Relaxed structures: LaInO3

In LaInO3, a fraction x of the La atoms was replaced by Y. Every composition used one cell of 20 atoms with 4 of these sites, and the atoms and the lattice relaxed.

LaInO3 (Pnma), relaxed in vdW-DF3-opt2 (Quantum ESPRESSO):
{"group": "Pnma", "cell": {"a": 5.98, "b": 8.249, "c": 5.736}, "sites": [["In", "4a", 0, 0, 0], ["La", "4c", 0.0568, 0.25, 0.4835], ["O", "4c", 0.0468, 0.75, 0.1153], ["O", "8d", 0.1974, 0.5606, 0.6944]]}

La3YIn4O12 (Pm), relaxed in PBEsol (our DFT code):
{"group": "Pm", "cell": {"a": 5.639, "b": 8.188, "c": 5.911, "beta": 90.12}, "sites": [["In", "2c", 0.003, 0.2453, 0.0006], ["In", "2c", 0.4996, 0.2466, 0.5037], ["La", "1a", 0.986, 0, 0.5582], ["La", "1b", 0.0199, 0.5, 0.4397], ["La", "1b", 0.4837, 0.5, 0.9475], ["O", "1a", 0.1488, 0, 0.9496], ["O", "1a", 0.381, 0, 0.431], ["O", "1b", 0.6156, 0.5, 0.5499], ["O", "1b", 0.885, 0.5, 0.0445], ["O", "2c", 0.1866, 0.3075, 0.6926], ["O", "2c", 0.3037, 0.3146, 0.201], ["O", "2c", 0.6861, 0.1788, 0.8136], ["O", "2c", 0.7975, 0.18, 0.2953], ["Y", "1a", 0.527, 0, 0.0659]]}

La3YIn4O12 (Pm), relaxed in HSE06 (our DFT code):
{"group": "Pm", "cell": {"a": 5.654, "b": 8.214, "c": 5.907, "beta": 90.04}, "sites": [["In", "2c", 0.0028, 0.2454, 0.0005], ["In", "2c", 0.4995, 0.2466, 0.5033], ["La", "1a", 0.9869, 0, 0.556], ["La", "1b", 0.0193, 0.5, 0.4419], ["La", "1b", 0.4847, 0.5, 0.9498], ["O", "1a", 0.1456, 0, 0.9517], ["O", "1a", 0.3841, 0, 0.4323], ["O", "1b", 0.6131, 0.5, 0.5487], ["O", "1b", 0.887, 0.5, 0.0434], ["O", "2c", 0.1882, 0.3065, 0.6933], ["O", "2c", 0.302, 0.3134, 0.2014], ["O", "2c", 0.6877, 0.1794, 0.8123], ["O", "2c", 0.7968, 0.1816, 0.2951], ["Y", "1a", 0.5256, 0, 0.064]]}

LaYIn2O6 (Pmn21), relaxed in PBEsol (our DFT code):
{"group": "Pmn2_1", "cell": {"a": 8.153, "b": 5.876, "c": 5.586}, "sites": [["In", "4b", 0.2488, 0.253, 0.4977], ["La", "2a", 0, 0.6968, 0.514], ["O", "2a", 0, 0.3024, 0.3523], ["O", "2a", 0, 0.8162, 0.1177], ["O", "4b", 0.1777, 0.9593, 0.7051], ["O", "4b", 0.1821, 0.4342, 0.82], ["Y", "2a", 0, 0.1819, 0.9706]]}

LaYIn2O6 (Pmn21), relaxed in vdW-DF3-opt2 (Quantum ESPRESSO):
{"group": "Pmn2_1", "cell": {"a": 8.175, "b": 5.914, "c": 5.619}, "sites": [["In", "4b", 0.2488, 0.2529, 0.4977], ["La", "2a", 0, 0.6964, 0.5133], ["O", "2a", 0, 0.3014, 0.3529], ["O", "2a", 0, 0.8154, 0.1157], ["O", "4b", 0.1791, 0.9592, 0.7045], ["O", "4b", 0.1831, 0.4334, 0.8212], ["Y", "2a", 0, 0.1814, 0.9714]]}

LaYIn2O6 (Pmn21), relaxed in HSE06 (our DFT code):
{"group": "Pmn2_1", "cell": {"a": 8.178, "b": 5.871, "c": 5.598}, "sites": [["In", "4b", 0.2488, 0.2527, 0.498], ["La", "2a", 0, 0.6988, 0.5133], ["O", "2a", 0, 0.3005, 0.355], ["O", "2a", 0, 0.815, 0.1156], ["O", "4b", 0.179, 0.9595, 0.7062], ["O", "4b", 0.1825, 0.4356, 0.8182], ["Y", "2a", 0, 0.1835, 0.9712]]}

LaY3In4O12 (Pm), relaxed in PBEsol (our DFT code):
{"group": "Pm", "cell": {"a": 5.52, "b": 8.136, "c": 5.835, "beta": 90.06}, "sites": [["In", "2c", 0.503, 0.2546, 0.4993], ["In", "2c", 0.9994, 0.2535, 0.9961], ["La", "1a", 0.9843, 0, 0.5583], ["O", "1a", 0.1444, 0, 0.9503], ["O", "1a", 0.3849, 0, 0.4331], ["O", "1b", 0.6483, 0.5, 0.5732], ["O", "1b", 0.8528, 0.5, 0.07], ["O", "2c", 0.1861, 0.3249, 0.6881], ["O", "2c", 0.3051, 0.3297, 0.1955], ["O", "2c", 0.6788, 0.1819, 0.815], ["O", "2c", 0.804, 0.1816, 0.2966], ["Y", "1a", 0.5281, 0, 0.0656], ["Y", "1b", 0.0256, 0.5, 0.4301], ["Y", "1b", 0.4788, 0.5, 0.938]]}

LaY3In4O12 (Pm), relaxed in HSE06 (our DFT code):
{"group": "Pm", "cell": {"a": 5.532, "b": 8.161, "c": 5.828, "beta": 90.0}, "sites": [["In", "2c", 0.0007, 0.2465, 0.9965], ["In", "2c", 0.4973, 0.2454, 0.4994], ["La", "1b", 0.0154, 0.5, 0.556], ["O", "1a", 0.1447, 0, 0.0685], ["O", "1a", 0.3549, 0, 0.5718], ["O", "1b", 0.613, 0.5, 0.4337], ["O", "1b", 0.8577, 0.5, 0.9517], ["O", "2c", 0.1972, 0.3169, 0.2966], ["O", "2c", 0.3188, 0.3179, 0.8137], ["O", "2c", 0.6961, 0.1711, 0.1961], ["O", "2c", 0.8128, 0.1759, 0.689], ["Y", "1a", 0.5203, 0, 0.9401], ["Y", "1a", 0.9753, 0, 0.432], ["Y", "1b", 0.4727, 0.5, 0.0636]]}
